Relaxed structures: La2Ir3AgGa4

One point defect at a time was put into La2Ir3AgGa4: Ga vacancy (site 2 of 3); La-on-Ga antisite (site 2 of 3). The perfect cell has 30 atoms. Its lattice was held, and the atoms relaxed.

La2Ir3AgGa4 (P-4m2), relaxed in r2SCAN+rVV10:
{"group": "P-4m2", "cell": {"a": 4.291, "c": 10.409}, "sites": [["Ag", "1b", 0.5, 0.5, 0], ["Ga", "1c", 0.5, 0.5, 0.5], ["Ga", "1d", 0, 0, 0.5], ["Ga", "2g", 0, 0.5, 0.1312], ["Ir", "1a", 0, 0, 0], ["Ir", "2g", 0, 0.5, 0.37], ["La", "2g", 0, 0.5, 0.7443]]}

A neutral Ga vacancy (site 2 of 3) in La2Ir3AgGa4 (P-4m2), 30-atom cell, relaxed in r2SCAN:
{"group": "C222", "cell": {"a": 6.097, "b": 18.291, "c": 10.435}, "sites": [["Ag", "2b", 0, 0.5, 0], ["Ag", "4g", 0, 0.1699, 0], ["Ga", "2c", 0, 0.5, 0.5], ["Ga", "4h", 0, 0.1606, 0.5], ["Ga", "4h", 0, 0.3386, 0.5], ["Ga", "4k", 0.25, 0.25, 0.1406], ["Ga", "8l", 0.2473, 0.4142, 0.8707], ["Ir", "2a", 0, 0, 0], ["Ir", "4g", 0, 0.3309, 0], ["Ir", "4k", 0.25, 0.25, 0.3817], ["Ir", "8l", 0.2458, 0.0791, 0.6317], ["La", "4k", 0.25, 0.25, 0.7359], ["La", "8l", 0.2441, 0.0806, 0.2573]]}

A neutral Ga vacancy (site 2 of 3) in La2Ir3AgGa4 (P-4m2), 30-atom cell, relaxed in PBEsol:
{"group": "C222", "cell": {"a": 5.997, "b": 17.99, "c": 10.538}, "sites": [["Ag", "2b", 0, 0.5, 0], ["Ag", "4g", 0, 0.169, 0], ["Ga", "2c", 0, 0.5, 0.5], ["Ga", "4h", 0, 0.1616, 0.5], ["Ga", "4h", 0, 0.3405, 0.5], ["Ga", "4k", 0.25, 0.25, 0.141], ["Ga", "8l", 0.2483, 0.4144, 0.8661], ["Ir", "2a", 0, 0, 0], ["Ir", "4g", 0, 0.3314, 0], ["Ir", "4k", 0.25, 0.25, 0.3798], ["Ir", "8l", 0.2318, 0.0745, 0.6295], ["La", "4k", 0.25, 0.25, 0.734], ["La", "8l", 0.248, 0.0814, 0.257]]}

A neutral Ga vacancy (site 2 of 3) in La2Ir3AgGa4 (P-4m2), 30-atom cell, relaxed in r2SCAN+rVV10:
{"group": "C222", "cell": {"a": 6.068, "b": 18.205, "c": 10.409}, "sites": [["Ag", "2b", 0, 0.5, 0], ["Ag", "4g", 0, 0.1702, 0], ["Ga", "2c", 0, 0.5, 0.5], ["Ga", "4h", 0, 0.1603, 0.5], ["Ga", "4h", 0, 0.34, 0.5], ["Ga", "4k", 0.25, 0.25, 0.1417], ["Ga", "8l", 0.2476, 0.4139, 0.8697], ["Ir", "2a", 0, 0, 0], ["Ir", "4g", 0, 0.3308, 0], ["Ir", "4k", 0.25, 0.25, 0.383], ["Ir", "8l", 0.2406, 0.077, 0.6307], ["La", "4k", 0.25, 0.25, 0.7347], ["La", "8l", 0.2454, 0.081, 0.2559]]}

A neutral La-on-Ga antisite (site 2 of 3) in La2Ir3AgGa4 (P-4m2), 30-atom cell, relaxed in r2SCAN:
30
Lattice="-4.3111 -4.3111 0 -8.6223 4.3111 0 0 0 -10.4348" pbc="T T T"
Ag -6.452 -2.181 -10.424
Ir -4.251 -0.068 -10.423
Ir -8.714 0.082 -10.424
Ag -10.729 2.099 -10.424
Ag -6.579 2.259 -10.424
Ir -8.581 4.26 -10.423
Ga -6.497 0.044 -9.214
Ga -2.032 -0.033 -9.083
Ga -10.89 0.023 -8.895
La -4.345 -1.971 -7.884
La -4.348 2.153 -7.871
La -8.587 1.981 -7.753
Ir -6.422 -0.019 -6.729
Ir -2.345 0.156 -6.658
Ir -10.534 0.103 -6.439
La -4.335 -4.294 -5.207
Ga -6.557 -2.072 -5.204
Ga -2.339 -1.979 -5.209
Ga -8.416 -0.213 -5.205
Ga -4.407 0.084 -5.205
Ga -6.392 2.066 -5.206
Ir -8.74 1.904 -3.974
Ir -4.467 -1.976 -3.752
Ir -4.304 2.101 -3.686
La -10.612 -0.045 -2.66
La -6.472 0.026 -2.538
La -2.35 0.027 -2.531
Ga -8.655 2.26 -1.519
Ga -4.286 -2.288 -1.328
Ga -4.364 2.177 -1.2

A neutral La-on-Ga antisite (site 2 of 3) in La2Ir3AgGa4 (P-4m2), 30-atom cell, relaxed in PBEsol:
30
Lattice="-4.2402 -4.2402 0 -8.4805 4.2402 0 0 0 -10.5381" pbc="T T T"
Ag -6.356 -2.133 -10.527
Ir -4.203 -0.046 -10.527
Ir -8.557 0.068 -10.527
Ag -10.585 2.096 -10.527
Ag -6.43 2.181 -10.527
Ir -8.462 4.213 -10.526
Ga -6.388 0.027 -9.249
Ga -2.035 -0.015 -9.152
Ga -10.688 0.018 -9.055
La -4.279 -1.968 -7.929
La -4.264 2.122 -7.912
La -8.456 1.985 -7.848
Ir -6.341 -0.012 -6.778
Ir -2.297 0.1 -6.723
Ir -10.412 0.037 -6.612
La -4.261 -4.228 -5.258
Ga -6.449 -2.041 -5.257
Ga -2.226 -2.023 -5.257
Ga -8.345 -0.144 -5.257
Ga -4.328 0.078 -5.258
Ga -6.291 2.042 -5.259
Ir -8.524 1.923 -3.903
Ir -4.348 -1.952 -3.792
Ir -4.239 2.09 -3.737
La -10.475 -0.032 -2.668
La -6.371 0.014 -2.603
La -2.281 0.03 -2.587
Ga -8.508 2.199 -1.461
Ga -4.234 -2.214 -1.363
Ga -8.517 -2.101 -1.267

A neutral La-on-Ga antisite (site 2 of 3) in La2Ir3AgGa4 (P-4m2), 30-atom cell, relaxed in r2SCAN+rVV10:
30
Lattice="-4.2909 -4.2909 0 -8.5818 4.2909 0 0 0 -10.4092" pbc="T T T"
Ag -6.424 -2.166 -10.398
Ir -4.236 -0.064 -10.398
Ir -8.673 0.082 -10.398
Ag -10.676 2.087 -10.398
Ag -6.545 2.246 -10.398
Ir -8.536 4.236 -10.397
Ga -6.469 0.045 -9.185
Ga -2.025 -0.034 -9.067
Ga -10.831 0.022 -8.868
La -4.322 -1.974 -7.866
La -4.327 2.143 -7.853
La -8.547 1.988 -7.729
Ir -6.389 -0.023 -6.712
Ir -2.331 0.159 -6.651
Ir -10.485 0.11 -6.419
La -4.316 -4.274 -5.194
Ga -6.526 -2.064 -5.191
Ga -2.338 -1.961 -5.194
Ga -8.375 -0.216 -5.193
Ga -4.381 0.079 -5.195
Ga -6.359 2.055 -5.194
Ir -8.705 1.895 -3.968
Ir -4.455 -1.968 -3.733
Ir -4.28 2.087 -3.676
La -10.578 -0.044 -2.658
La -6.442 0.027 -2.532
La -2.325 0.023 -2.521
Ga -8.612 2.241 -1.518
Ga -4.265 -2.274 -1.319
Ga -4.345 2.17 -1.203
